Computed properties of Y6SbO12 (R-3)

This crystal was derived from Y6BiO12 (R-3) by replacing Bi by Sb.

Structure relaxed by r2SCAN in a DFT program. Relaxed separately: the hybrid HSE06 and PBEsol.

Computing times, on virtual CPUs of a shared AMD EPYC server
Method | k-points | One run
r2SCAN | 5×5×5 | 59 s on 1 CPU
PBEsol | 5×5×5 | 44 s on 1 CPU
r2SCAN (second run) | 5×5×5 | 40 s on 1 CPU
HSE12s | 5×5×5 | 55 s on 6 CPUs
HSE06 | 5×5×5 | 44 s on 6 CPUs
One run is the wall time to compute the 19-atom cell from scratch, at fixed geometry with those k-points, plus any analysis of its bands, orbitals and charges, which differs between methods.

HSE06 tends to make a metal's bands too wide and its moments too large, so a GGA is often nearer to measurement. The density of states is a broadened average over interpolated bands, and can be 20% or more from the value at the Fermi level itself.

The crystal is trigonal (R-3). Its primitive cell in POSCAR format:
Y6SbO12
1.0
1.0053 -4.0744 4.9014
-6.4525 -0.0182 0
1.0053 -4.0744 -4.9014
O Y Sb
12 6 1
Direct
0.4362 0.5889 0.1777
0.5638 0.4111 0.8223
0.1777 0.4362 0.5889
0.8223 0.5638 0.4111
0.5889 0.1777 0.4362
0.4111 0.8223 0.5638
0.931 0.0403 0.6971
0.069 0.9597 0.3029
0.6971 0.931 0.0403
0.3029 0.069 0.9597
0.0403 0.6971 0.931
0.9597 0.3029 0.069
0.6976 0.8605 0.3912
0.3024 0.1395 0.6088
0.3912 0.6976 0.8605
0.6088 0.3024 0.1395
0.8605 0.3912 0.6976
0.1395 0.6088 0.3024
0 0 0

At 0 K, r2SCAN finds no imaginary vibration at the zone centre, though HSE06 finds it unstable, with imaginary vibration at the zone centre (down to 74i cm⁻¹).

Property | r2SCAN | HSE06 | PBEsol
Formation energy (eV/atom) | −3.390 | −3.195 | −3.192
Volume per atom (Å³) | 13.57 | 13.48 | 13.37
Bulk modulus (GPa) | n/a | n/a | 157
Density of states within 0.4 eV of E_F (states/eV per atom) | 0.56 | 0.44 | 0.55
Shear modulus (GPa) | n/a | n/a | 65
Debye temperature from elasticity (K) | n/a | n/a | 481

It has no band gap in r2SCAN, and the states at the Fermi level are mainly O p. It has none in HSE12s or HSE06 either.